Relaxed structures: SrPd4Al8

In SrPd4Al8, one Pd atom in 8 was replaced by Pt or Au. All runs used one cell of 26 atoms, in which the atoms and the lattice relaxed.

SrPd4Al8 (C2/m), relaxed in r2SCAN:
{"group": "C2/m", "cell": {"a": 10.416, "b": 8.906, "c": 5.409, "beta": 121.21}, "sites": [["Al", "4g", 0, 0.3508, 0], ["Al", "4h", 0, 0.2266, 0.5], ["Al", "4i", 0.1491, 0.5, 0.6496], ["Al", "4i", 0.2265, 0, 0.7267], ["Pd", "4e", 0.25, 0.25, 0], ["Pd", "4f", 0.25, 0.25, 0.5], ["Sr", "2a", 0, 0, 0]]}

SrPd4Al8 (C2/m), relaxed in PBEsol:
{"group": "C2/m", "cell": {"a": 10.377, "b": 8.872, "c": 5.388, "beta": 121.2}, "sites": [["Al", "4g", 0, 0.3495, 0], ["Al", "4h", 0, 0.225, 0.5], ["Al", "4i", 0.1504, 0.5, 0.6507], ["Al", "4i", 0.2248, 0, 0.7251], ["Pd", "4e", 0.25, 0.25, 0], ["Pd", "4f", 0.25, 0.25, 0.5], ["Sr", "2a", 0, 0, 0]]}

SrPd4Al8 (C2/m), relaxed in HSE06:
{"group": "C2/m", "cell": {"a": 10.42, "b": 8.903, "c": 5.423, "beta": 121.27}, "sites": [["Al", "4g", 0, 0.3502, 0], ["Al", "4h", 0, 0.2266, 0.5], ["Al", "4i", 0.1497, 0.5, 0.6501], ["Al", "4i", 0.2264, 0, 0.7267], ["Pd", "4e", 0.25, 0.25, 0], ["Pd", "4f", 0.25, 0.25, 0.5], ["Sr", "2a", 0, 0, 0]]}

Pt substituting for Pd in SrPd4Al8 (C2/m), 1 in 8, relaxed in r2SCAN:
26
Lattice="-4.4462 4.4492 2.7095 4.4532 4.4569 2.7085 -4.4449 4.4434 -8.1168" pbc="T T T"
Al -2.436 4.447 -5.411
Al -4.445 6.458 -5.407
Al -5.77 8.902 -5.398
Pd -2.222 2.222 -4.058
Pd -2.225 6.675 -4.043
Sr -4.446 4.446 -2.704
Al -1.322 4.449 -2.705
Al 0.006 6.89 -2.702
Al -4.448 7.574 -2.699
Al -2.008 8.903 -2.7
Al -4.452 10.229 -2.702
Pd -2.214 2.221 -1.35
Pd -2.219 6.675 -1.349
Pd -2.224 11.128 -1.349
Sr 0 0 0
Al 0.014 3.12 0.003
Al -2.429 4.447 0.002
Al 0.01 5.776 0
Al -4.443 6.46 0.003
Al -3.116 8.901 0.006
Pd -2.213 6.674 1.344
Pd -2.223 2.225 1.355
Pt 2.227 2.228 1.354
Al 1.332 4.448 2.699
Al 0.008 6.892 2.708
Al -2.002 8.902 2.712

Pt substituting for Pd in SrPd4Al8 (C2/m), 1 in 8, relaxed in PBEsol:
26
Lattice="-4.4309 4.4341 2.6991 4.4355 4.4399 2.6973 -4.4286 4.4295 -8.086" pbc="T T T"
Al -2.44 4.431 -5.389
Al -4.431 6.422 -5.385
Al -5.761 8.87 -5.38
Pd -2.214 2.215 -4.043
Pd -2.217 6.652 -4.029
Sr -4.43 4.432 -2.693
Al -1.33 4.434 -2.694
Al 0.004 6.878 -2.693
Al -4.433 7.536 -2.69
Al -1.989 8.871 -2.691
Al -4.435 10.204 -2.693
Pd -2.206 2.215 -1.345
Pd -2.212 6.652 -1.345
Pd -2.218 11.088 -1.345
Sr 0 0 0
Al 0.011 3.099 0.003
Al -2.435 4.433 0.001
Al 0.009 5.767 0
Al -4.428 6.425 0.003
Al -3.094 8.87 0.005
Pd -2.215 2.217 1.35
Pt 2.218 2.22 1.349
Pd -2.207 6.651 1.339
Al 1.337 4.433 2.69
Al 0.007 6.882 2.695
Al -1.984 8.873 2.699

Pt substituting for Pd in SrPd4Al8 (C2/m), 1 in 8, relaxed in HSE06:
26
Lattice="-4.4431 4.4471 2.7151 4.4524 4.4569 2.7142 -4.4421 4.4403 -8.1323" pbc="T T T"
Al -2.435 4.444 -5.422
Al -4.442 6.453 -5.418
Al -5.771 8.899 -5.405
Pd -2.221 2.22 -4.066
Pd -2.222 6.673 -4.052
Sr -4.443 4.444 -2.709
Al -1.326 4.447 -2.71
Al 0.007 6.888 -2.707
Al -4.445 7.565 -2.703
Al -2.006 8.899 -2.705
Al -4.451 10.23 -2.709
Pd -2.213 2.222 -1.352
Pd -2.216 6.672 -1.351
Pd -2.22 11.122 -1.351
Sr 0 0 0
Al 0.018 3.114 0.006
Al -2.427 4.445 0.002
Al 0.012 5.779 0
Al -4.44 6.457 0.004
Al -3.107 8.897 0.007
Pd -2.211 6.671 1.349
Pd -2.222 2.224 1.358
Pt 2.226 2.228 1.357
Al 1.338 4.445 2.702
Al 0.009 6.891 2.715
Al -1.998 8.9 2.719

Au substituting for Pd in SrPd4Al8 (C2/m), 1 in 8, relaxed in r2SCAN:
26
Lattice="-4.471 4.4705 2.7162 4.4577 4.4594 2.7125 -4.4665 4.4672 -8.1359" pbc="T T T"
Al -2.44 4.437 -5.397
Al -4.497 6.475 -5.392
Al -3.153 8.964 -5.364
Pd -2.233 2.234 -4.068
Pd -6.712 6.712 -4.061
Pd -2.246 6.695 -4.066
Sr -4.469 4.469 -2.71
Al -1.337 4.464 -2.703
Al -0.01 6.908 -2.704
Al -4.468 7.598 -2.708
Al -2.009 8.924 -2.702
Al -4.436 10.253 -2.656
Pd -2.226 2.226 -1.359
Pd -2.24 6.699 -1.354
Al -0.044 3.144 -0.052
Sr 0 0 0
Al -2.471 4.473 -0.005
Al -0.012 5.799 0.001
Al -4.47 6.49 -0.003
Al -3.142 8.934 -0.004
Pd -2.236 2.235 1.358
Au 2.229 2.23 1.356
Pd -2.234 6.702 1.359
Al -1.327 4.433 2.657
Al 0.017 6.922 2.685
Al -2.04 8.96 2.69

Au substituting for Pd in SrPd4Al8 (C2/m), 1 in 8, relaxed in PBEsol:
26
Lattice="-4.4542 4.4531 2.7076 4.4405 4.4429 2.7019 -4.4473 4.45 -8.1064" pbc="T T T"
Al -2.444 4.419 -5.376
Al -4.478 6.435 -5.37
Al -3.128 8.931 -5.352
Pd -2.224 2.225 -4.053
Pd -2.235 6.669 -4.052
Al -1.343 4.447 -2.693
Sr -4.451 4.452 -2.699
Al -0.009 6.893 -2.695
Al -4.451 7.558 -2.699
Al -1.99 8.889 -2.694
Al -4.418 10.224 -2.652
Pd -2.217 2.219 -1.354
Pd -2.23 6.673 -1.348
Pd -2.244 11.127 -1.343
Sr 0 0 0
Al -0.043 3.122 -0.045
Al -2.471 4.457 -0.003
Al -0.01 5.788 0.002
Al -4.452 6.453 -0.002
Al -3.118 8.899 -0.003
Pd -2.227 2.227 1.354
Au 2.22 2.221 1.351
Pd -2.226 6.677 1.355
Al -1.333 4.415 2.656
Al 0.017 6.911 2.674
Al -2.017 8.927 2.679

Au substituting for Pd in SrPd4Al8 (C2/m), 1 in 8, relaxed in HSE06:
26
Lattice="-4.4716 4.4699 2.7217 4.4567 4.4587 2.7157 -4.4643 4.4684 -8.1507" pbc="T T T"
Al -2.44 4.434 -5.405
Al -4.498 6.472 -5.399
Al -3.146 8.966 -5.38
Pd -2.232 2.234 -4.075
Pd -2.246 6.695 -4.077
Sr -4.468 4.469 -2.714
Al -1.343 4.464 -2.708
Al -0.011 6.907 -2.711
Al -4.467 7.592 -2.713
Al -2.007 8.922 -2.709
Al -4.434 10.258 -2.668
Pd -2.222 2.228 -1.361
Pd -2.24 6.698 -1.357
Pd -2.257 11.169 -1.352
Sr 0 0 0
Al -0.045 3.139 -0.046
Al -2.472 4.475 -0.004
Al -0.012 5.805 0
Al -4.468 6.49 -0.002
Al -3.137 8.933 -0.005
Pd -2.236 2.235 1.361
Au 2.228 2.229 1.358
Pd -2.233 6.702 1.364
Al -1.333 4.431 2.667
Al 0.019 6.925 2.686
Al -2.039 8.963 2.692
